Crystal record: Ca3AsTaO7 (I4mm)

This crystal was built from Ca3SbVO7 (I4mm; itself made from Sr3Ru2O7 by substitution) by replacing Sb by Bi, then replacing V by Ta, then replacing Bi by As.

Structure relaxed by PBE+D3(BJ) in the program VASP.

Computing times, on virtual CPUs of a shared server
Method | k-points | One run
PBE+D3(BJ) (VASP) | 7×7×7 | 4.8 min on 1 CPU
One run is the wall time to compute the 12-atom cell from scratch, at fixed geometry with those k-points, plus any analysis of its bands, orbitals and charges, which differs between methods.

An atom moved by 1.4 Å as the cell relaxed, so its bonds may not be those that it was built with. The cell's proportions changed by 31% as it relaxed. A machine-learned potential finds that this structure, once disturbed, distorts and gains at least 118 meV per atom. The density of states is a broadened average over interpolated bands, and can be 20% or more from the value at the Fermi level itself.

The crystal is tetragonal (I4mm). Its primitive cell in fractional coordinates:
a, b, c = 3.99, 3.99, 10.68 Å; α, β, γ = 100.77°, 79.23°, 90°
O 0.8865 0.6135 0.227
O 0.3865 0.1135 0.227
O 0.1045 0.3955 0.791
O 0.6045 0.8955 0.791
O 0.7941 0.2059 0.4118
O 0.9866 0.0134 0.0268
O 0.2033 0.7967 0.5933
Ca 0.528 0.472 0.944
Ca 0.6882 0.3118 0.6235
Ca 0.3111 0.6889 0.3778
Ta 0.8942 0.1058 0.2115
As 0.1124 0.8876 0.7753

Property | PBE+D3(BJ)
Formation energy (eV/atom) | −2.567
Volume per atom (Å³) | 13.67
Density of states within 0.4 eV of E_F (states/eV per atom) | 0.05

It has no band gap in PBE+D3(BJ), and the states at the Fermi level are mainly Ta d and O p.